Relaxed structures: GeSi4C5

Hydrostatic pressure was applied to GeSi4C5. The atoms and the lattice relaxed at each pressure.

GeSi4C5 (R3m), at 0.5 GPa, relaxed in rev-vdW-DF2 (VASP):
{"group": "R3m", "cell": {"a": 2.939, "c": 46.96}, "sites": [["C", "3a", 0, 0, 0.103], ["C", "3a", 0, 0, 0.1353], ["C", "3a", 0, 0, 0.7254], ["C", "3a", 0, 0, 0.7576], ["C", "3a", 0, 0, 0.8824], ["Ge", "3a", 0, 0, 0.9258], ["Si", "3a", 0, 0, 0.3249], ["Si", "3a", 0, 0, 0.3758], ["Si", "3a", 0, 0, 0.4845], ["Si", "3a", 0, 0, 0.5354]]}

GeSi4C5 (R3m), at 1 GPa, relaxed in rev-vdW-DF2 (VASP):
{"group": "R3m", "cell": {"a": 2.936, "c": 46.801}, "sites": [["C", "3a", 0, 0, 0.1173], ["C", "3a", 0, 0, 0.2425], ["C", "3a", 0, 0, 0.2748], ["C", "3a", 0, 0, 0.8647], ["C", "3a", 0, 0, 0.8971], ["Ge", "3a", 0, 0, 0.0738], ["Si", "3a", 0, 0, 0.4644], ["Si", "3a", 0, 0, 0.5154], ["Si", "3a", 0, 0, 0.6244], ["Si", "3a", 0, 0, 0.6755]]}

GeSi4C5 (R3m), at 1.5 GPa, relaxed in rev-vdW-DF2 (VASP):
{"group": "R3m", "cell": {"a": 2.933, "c": 46.582}, "sites": [["C", "3a", 0, 0, 0.1028], ["C", "3a", 0, 0, 0.1353], ["C", "3a", 0, 0, 0.725], ["C", "3a", 0, 0, 0.7574], ["C", "3a", 0, 0, 0.883], ["Ge", "3a", 0, 0, 0.9268], ["Si", "3a", 0, 0, 0.3239], ["Si", "3a", 0, 0, 0.3752], ["Si", "3a", 0, 0, 0.4847], ["Si", "3a", 0, 0, 0.5359]]}
